Hexagonal Ti4AuZnC2 from first principles

Ti4AuZnC2 was built from Ti4AuInC2 (P-6m2) by replacing In by Zn.

Method
r2SCAN: meta-GGA DFT (our DFT code), gave the structure
HSE06: hybrid DFT (our DFT code), relaxed for itself

Computing times, on virtual CPUs of a shared AMD EPYC server
Method | k-points | One run
r2SCAN (our DFT code) | 13×13×3 | 60 s on 1 CPU
MS2 (GPAW) | 13×13×3 | not given
HSE06 (our DFT code) | 11×11×3 | 82 s on 6 CPUs
HISS (our DFT code) | 11×11×3 | 83 s on 6 CPUs
One run is the wall time to compute the 8-atom cell from scratch, at fixed geometry with those k-points, plus any analysis of its bands, orbitals and charges, which differs between methods.

The formation energy's elemental references include diamond-cubic C. The resistivity is only the part that phonons cause in a perfect, ordered crystal, by the Boltzmann equation with harmonic phonons and no thermal expansion. In tests, half of 74 compounds measured 1.1 to 2 times r2SCAN's value, or 1.2 to 2.1 times PBEsol's, in part from their defects. A quarter measured more, carbides often several times as much, and a few about a third less than was computed. Spin-orbit coupling is left out, and can matter with Au: in tests with Ta, W, Re, Ir and Pt, leaving it out put the resistivity 4 to 36% low. The mean over directions is the inverse of the mean conductivity, and is near a polycrystal's value. HSE06 tends to make a metal's bands too wide and its moments too large, so a GGA is often nearer to measurement.

Structure
data_Ti4AuZnC2
_symmetry_space_group_name_H-M 'P-6m2'
_symmetry_Int_Tables_number 187
_cell_length_a 3.053
_cell_length_b 3.053
_cell_length_c 13.638
_cell_angle_alpha 90
_cell_angle_beta 90
_cell_angle_gamma 120
loop_
_atom_site_label
_atom_site_fract_x
_atom_site_fract_y
_atom_site_fract_z
C1 0.3333 0.6667 0.2506
Ti1 0.6667 0.3333 0.3352
Ti2 0 0 0.1649
Zn1 0 0 0.5
Au1 0.6667 0.3333 0

Stability
At 0 K, r2SCAN finds no imaginary vibration in a supercell of 400 atoms.

Properties
Formation energy (eV/atom): r2SCAN gives −0.711, HSE06 gives −0.702
Volume per atom (Å³): r2SCAN gives 13.76, HSE06 gives 13.70
Resistivity from phonons at 300 K (mean over directions), in μΩ cm: r2SCAN gives 53.5

It has no band gap in r2SCAN, and the states at the Fermi level are mainly Ti d. It has none in HSE06 or HISS either.